BAlAsSb (Pmm2)

This crystal was built from GaAlPSb (Pmm2; itself made from GaAlP2 by substitution) by replacing P by As, then replacing Ga by B.

The geometry is from PBEsol (VASP, 520 eV cutoff) under symmetry constraints. Values from the machine-learned potential PET-OMat-S and r2SCAN+rVV10 (VASP) follow a separate relaxation.

Computing times, on virtual CPUs of a shared server
Method | k-points | One run
PBEsol (VASP) | 10×10×7 | 60 s on 1 CPU
r2SCAN+rVV10 (VASP) | 10×10×7 | 3.5 min on 1 CPU
PET-OMat-S | n/a | under 1 s on 1 CPU
One run is the wall time to compute the 4-atom cell from scratch, at fixed geometry with those k-points, plus any analysis of its bands, orbitals and charges, which differs between methods.

The density of states is a broadened average over interpolated bands, and can be 20% or more from the value at the Fermi level itself.

data_BAlAsSb
_symmetry_space_group_name_H-M 'Pmm2'
_symmetry_Int_Tables_number 25
_cell_length_a 3.781
_cell_length_b 3.846
_cell_length_c 5.669
_cell_angle_alpha 90
_cell_angle_beta 90
_cell_angle_gamma 90
loop_
_atom_site_label
_atom_site_fract_x
_atom_site_fract_y
_atom_site_fract_z
Al1 0.5 0.5 0.5222
As1 0.5 0 0.785
B1 0 0 0.9842
Sb1 0 0.5 0.2086

At 0 K, PBEsol finds no imaginary vibration at the zone centre. In PBEsol it is unstable against its elements.

Property | Method and value
Formation energy (eV/atom) | PBEsol gives 0.190, PET-OMat-S gives 0.161, r2SCAN+rVV10 gives 0.105
Volume per atom (Å³) | PBEsol gives 20.61, PET-OMat-S gives 21.28, r2SCAN+rVV10 gives 20.70
Bulk modulus (GPa) | PBEsol gives 81, PET-OMat-S gives 75
Density of states at E_F (states/eV per atom) | PBEsol gives 0.05, r2SCAN+rVV10 gives 0.03
Shear modulus (GPa) | PBEsol gives 48, PET-OMat-S gives 42
Highest phonon at Γ (cm⁻¹) | PBEsol gives 556, PET-OMat-S gives 539

It has no band gap in PBEsol.